Relaxed structures: CaFe2Si2

A uniaxial stress strained CaFe2Si2 along [100]. Positive strain is tensile. The atoms and the rest of the lattice relaxed, so that the only stress is the imposed one.

CaFe2Si2 (I4/mmm), spin-polarized, relaxed in SCAN+rVV10 (VASP):
{"group": "I4/mmm", "cell": {"a": 3.826, "c": 10.437}, "sites": [["Ca", "2a", 0, 0, 0], ["Fe", "4d", 0, 0.5, 0.25], ["Si", "4e", 0, 0, 0.381]]}

CaFe2Si2 (I4/mmm), spin-polarized, relaxed in HSE12 (our DFT code) (doubtful):
{"group": "I4/mmm", "cell": {"a": 4.028, "c": 10.613}, "sites": [["Ca", "2a", 0, 0, 0], ["Fe", "4d", 0, 0.5, 0.25], ["Si", "4e", 0, 0, 0.3881]]}

CaFe2Si2 (I4/mmm), spin-polarized, relaxed in HSE06 (our DFT code) (doubtful):
{"group": "I4/mmm", "cell": {"a": 3.972, "c": 10.616}, "sites": [["Ca", "2a", 0, 0, 0], ["Fe", "4d", 0, 0.5, 0.25], ["Si", "4e", 0, 0, 0.3871]]}

CaFe2Si2 (I4/mmm), -2% uniaxial strain along [100], spin-polarized, relaxed in r2SCAN (our DFT code):
{"group": "Immm", "cell": {"a": 3.775, "b": 3.896, "c": 10.546}, "sites": [["Ca", "2a", 0, 0, 0], ["Fe", "4j", 0, 0.5, 0.2515], ["Si", "4i", 0, 0, 0.3816]]}

CaFe2Si2 (I4/mmm), -2% uniaxial strain along [100], spin-polarized, relaxed in SCAN+rVV10 (VASP):
{"group": "Immm", "cell": {"a": 3.752, "b": 3.867, "c": 10.464}, "sites": [["Ca", "2a", 0, 0, 0], ["Fe", "4j", 0, 0.5, 0.2511], ["Si", "4i", 0, 0, 0.3812]]}

CaFe2Si2 (I4/mmm), -2% uniaxial strain along [100], spin-polarized, relaxed in HSE06 (our DFT code) (doubtful):
{"group": "Immm", "cell": {"a": 3.891, "b": 3.992, "c": 10.665}, "sites": [["Ca", "2a", 0, 0, 0], ["Fe", "4j", 0, 0.5, 0.2513], ["Si", "4i", 0, 0, 0.3875]]}

CaFe2Si2 (I4/mmm), -1% uniaxial strain along [100], spin-polarized, relaxed in r2SCAN (our DFT code):
{"group": "Immm", "cell": {"a": 3.813, "b": 3.874, "c": 10.528}, "sites": [["Ca", "2a", 0, 0, 0], ["Fe", "4j", 0, 0.5, 0.2507], ["Si", "4i", 0, 0, 0.3815]]}

CaFe2Si2 (I4/mmm), -1% uniaxial strain along [100], spin-polarized, relaxed in PBEsol (our DFT code):
{"group": "Immm", "cell": {"a": 3.843, "b": 3.887, "c": 9.895}, "sites": [["Ca", "2a", 0, 0, 0], ["Fe", "4j", 0, 0.5, 0.2507], ["Si", "4i", 0, 0, 0.3684]]}

CaFe2Si2 (I4/mmm), -1% uniaxial strain along [100], spin-polarized, relaxed in SCAN+rVV10 (VASP):
{"group": "Immm", "cell": {"a": 3.79, "b": 3.845, "c": 10.452}, "sites": [["Ca", "2a", 0, 0, 0], ["Fe", "4j", 0, 0.5, 0.2505], ["Si", "4i", 0, 0, 0.3811]]}

CaFe2Si2 (I4/mmm), -1% uniaxial strain along [100], spin-polarized, relaxed in HSE12 (our DFT code) (doubtful):
{"group": "Immm", "cell": {"a": 3.99, "b": 4.034, "c": 10.634}, "sites": [["Ca", "2a", 0, 0, 0], ["Fe", "4j", 0, 0.5, 0.2506], ["Si", "4i", 0, 0, 0.3882]]}

CaFe2Si2 (I4/mmm), -1% uniaxial strain along [100], spin-polarized, relaxed in HSE06 (our DFT code) (doubtful):
{"group": "Immm", "cell": {"a": 3.931, "b": 3.981, "c": 10.64}, "sites": [["Ca", "2a", 0, 0, 0], ["Fe", "4j", 0, 0.5, 0.2506], ["Si", "4i", 0, 0, 0.3874]]}

CaFe2Si2 (I4/mmm), +1% uniaxial strain along [100], spin-polarized, relaxed in r2SCAN (our DFT code):
{"group": "Immm", "cell": {"a": 3.828, "b": 3.89, "c": 10.503}, "sites": [["Ca", "2a", 0, 0, 0], ["Fe", "4j", 0, 0.5, 0.2507], ["Si", "4i", 0, 0, 0.3813]]}

CaFe2Si2 (I4/mmm), +1% uniaxial strain along [100], spin-polarized, relaxed in PBEsol (our DFT code):
{"group": "Immm", "cell": {"a": 3.878, "b": 3.921, "c": 9.801}, "sites": [["Ca", "2a", 0, 0, 0], ["Fe", "4j", 0, 0.5, 0.2507], ["Si", "4i", 0, 0, 0.3669]]}

CaFe2Si2 (I4/mmm), +1% uniaxial strain along [100], spin-polarized, relaxed in SCAN+rVV10 (VASP):
{"group": "Immm", "cell": {"a": 3.8, "b": 3.866, "c": 10.422}, "sites": [["Ca", "2a", 0, 0, 0], ["Fe", "4j", 0, 0.5, 0.2509], ["Si", "4i", 0, 0, 0.3811]]}

CaFe2Si2 (I4/mmm), +1% uniaxial strain along [100], spin-polarized, relaxed in HSE12 (our DFT code) (doubtful):
{"group": "Immm", "cell": {"a": 4.026, "b": 4.07, "c": 10.587}, "sites": [["Ca", "2a", 0, 0, 0], ["Fe", "4j", 0, 0.5, 0.2506], ["Si", "4i", 0, 0, 0.3879]]}

CaFe2Si2 (I4/mmm), +1% uniaxial strain along [100], spin-polarized, relaxed in HSE06 (our DFT code) (doubtful):
{"group": "Immm", "cell": {"a": 3.967, "b": 4.01, "c": 10.588}, "sites": [["Ca", "2a", 0, 0, 0], ["Fe", "4j", 0, 0.5, 0.2506], ["Si", "4i", 0, 0, 0.3869]]}

CaFe2Si2 (I4/mmm), +2% uniaxial strain along [100], spin-polarized, relaxed in r2SCAN (our DFT code):
{"group": "Immm", "cell": {"a": 3.808, "b": 3.929, "c": 10.492}, "sites": [["Ca", "2a", 0, 0, 0], ["Fe", "4j", 0, 0.5, 0.2514], ["Si", "4i", 0, 0, 0.3813]]}

CaFe2Si2 (I4/mmm), +2% uniaxial strain along [100], spin-polarized, relaxed in SCAN+rVV10 (VASP):
{"group": "Immm", "cell": {"a": 3.773, "b": 3.905, "c": 10.421}, "sites": [["Ca", "2a", 0, 0, 0], ["Fe", "4j", 0, 0.5, 0.2517], ["Si", "4i", 0, 0, 0.381]]}

CaFe2Si2 (I4/mmm), +2% uniaxial strain along [100], other dimensions held, spin-polarized, relaxed in r2SCAN (our DFT code):
{"group": "Immm", "cell": {"a": 3.852, "b": 3.929, "c": 10.515}, "sites": [["Ca", "2a", 0, 0, 0], ["Fe", "4j", 0, 0.5, 0.2509], ["Si", "4i", 0, 0, 0.381]]}

CaFe2Si2 (I4/mmm), +2% uniaxial strain along [100], other dimensions held, spin-polarized, relaxed in PBEsol (our DFT code):
{"group": "Immm", "cell": {"a": 3.882, "b": 3.959, "c": 9.848}, "sites": [["Ca", "2a", 0, 0, 0], ["Fe", "4j", 0, 0.5, 0.2512], ["Si", "4i", 0, 0, 0.3658]]}

CaFe2Si2 (I4/mmm), +2% uniaxial strain along [100], other dimensions held, spin-polarized, relaxed in SCAN+rVV10 (VASP):
{"group": "Immm", "cell": {"a": 3.828, "b": 3.905, "c": 10.433}, "sites": [["Ca", "2a", 0, 0, 0], ["Fe", "4j", 0, 0.5, 0.2504], ["Si", "4i", 0, 0, 0.3803]]}

CaFe2Si2 (I4/mmm), +2% uniaxial strain along [100], other dimensions held, spin-polarized, relaxed in HSE12 (our DFT code) (doubtful):
{"group": "Immm", "cell": {"a": 4.03, "b": 4.111, "c": 10.61}, "sites": [["Ca", "2a", 0, 0, 0], ["Fe", "4j", 0, 0.5, 0.251], ["Si", "4i", 0, 0, 0.3876]]}

CaFe2Si2 (I4/mmm), +2% uniaxial strain along [100], other dimensions held, spin-polarized, relaxed in HSE06 (our DFT code) (doubtful):
{"group": "Immm", "cell": {"a": 3.971, "b": 4.05, "c": 10.615}, "sites": [["Ca", "2a", 0, 0, 0], ["Fe", "4j", 0, 0.5, 0.2509], ["Si", "4i", 0, 0, 0.3868]]}
